Relaxed structures: Ca2Pd3Sb2

Films of Ca2Pd3Sb2 with (100) faces were cut to different thicknesses. Each has the bulk's composition, and bare surfaces. Indices refer to the conventional cell of the ordered crystal (C2/m). The in-plane lattice was held at the bulk's, and all atoms relaxed.

The (100) surface of Ca2Pd3Sb2 (C2/m), 5.0 Å film, relaxed in r2SCAN:
7
Lattice="4.3471 0 0 0 6.9782 0 0 0 15.9688" pbc="T T F"
Sb 0 3.681 6.389
Ca 0 0.047 6.644
Pd 2.174 2.261 7.015
Pd 2.174 4.794 7.984
Pd 2.174 0.349 8.954
Ca 0 2.564 9.325
Sb 0 5.908 9.58

The (100) surface of Ca2Pd3Sb2 (C2/m), 5.0 Å film, relaxed in PBEsol:
7
Lattice="4.2755 0 0 0 6.9798 0 0 0 15.9688" pbc="T T F"
Sb 0 3.734 6.434
Ca 0 0.089 6.654
Pd 2.138 2.272 7.047
Pd 2.138 4.795 7.984
Pd 2.138 0.339 8.921
Ca 0 2.522 9.314
Sb 0 5.857 9.535

The (100) surface of Ca2Pd3Sb2 (C2/m), 9.9 Å film, relaxed in r2SCAN:
14
Lattice="4.3471 0 0 0 6.9782 0 0 0 20.9251" pbc="T T F"
Sb 0 3.601 6.36
Ca 0 0.045 6.588
Pd 2.174 2.181 7.035
Pd 2.174 4.798 7.916
Pd 2.174 0.297 9.226
Ca 0 2.451 9.315
Sb 0 5.683 9.378
Sb 2.174 1.722 11.547
Ca 2.174 4.953 11.61
Pd 0 0.13 11.699
Pd 0 2.607 13.009
Pd 0 5.224 13.89
Ca 2.174 0.382 14.338
Sb 2.174 3.804 14.565

The (100) surface of Ca2Pd3Sb2 (C2/m), 9.9 Å film, relaxed in PBEsol:
14
Lattice="4.2755 0 0 0 6.9798 0 0 0 20.9251" pbc="T T F"
Sb 0 3.673 6.408
Ca 0 0.097 6.654
Pd 2.138 2.217 7.098
Pd 2.138 4.832 7.932
Pd 2.138 0.317 9.22
Ca 0 2.474 9.325
Sb 0 5.685 9.398
Sb 2.138 1.721 11.527
Ca 2.138 4.932 11.6
Pd 0 0.109 11.705
Pd 0 2.574 12.993
Pd 0 5.189 13.827
Ca 2.138 0.33 14.271
Sb 2.138 3.733 14.517

The (100) surface of Ca2Pd3Sb2 (C2/m), 14.9 Å film, relaxed in r2SCAN:
21
Lattice="4.3471 0 0 0 6.9782 0 0 0 25.8815" pbc="T T F"
Sb 0 3.574 6.338
Ca 0 0.019 6.569
Pd 2.174 2.155 6.987
Pd 2.174 4.749 7.912
Pd 2.174 0.267 9.134
Ca 0 2.413 9.275
Sb 0 5.65 9.363
Sb 2.174 1.62 11.472
Ca 2.174 4.9 11.567
Pd 0 0.056 11.744
Pd 0 2.61 12.941
Pd 0 5.165 14.137
Ca 2.174 0.32 14.314
Sb 2.174 3.601 14.409
Sb 0 6.549 16.518
Ca 0 2.808 16.606
Pd 2.174 4.954 16.748
Pd 2.174 0.472 17.97
Pd 2.174 3.066 18.895
Ca 0 5.202 19.313
Sb 0 1.647 19.543

The (100) surface of Ca2Pd3Sb2 (C2/m), 14.9 Å film, relaxed in PBEsol:
21
Lattice="4.2755 0 0 0 6.9798 0 0 0 25.8815" pbc="T T F"
Sb 0 3.669 6.414
Ca 0 0.085 6.663
Pd 2.138 2.208 7.091
Pd 2.138 4.815 7.945
Pd 2.138 0.304 9.177
Ca 0 2.461 9.317
Sb 0 5.672 9.416
Sb 2.138 1.659 11.482
Ca 2.138 4.908 11.605
Pd 0 0.058 11.773
Pd 0 2.611 12.941
Pd 0 5.164 14.109
Ca 2.138 0.314 14.276
Sb 2.138 3.563 14.399
Sb 0 6.53 16.466
Ca 0 2.761 16.565
Pd 2.138 4.919 16.704
Pd 2.138 0.408 17.936
Pd 2.138 3.014 18.79
Ca 0 5.137 19.219
Sb 0 1.553 19.467
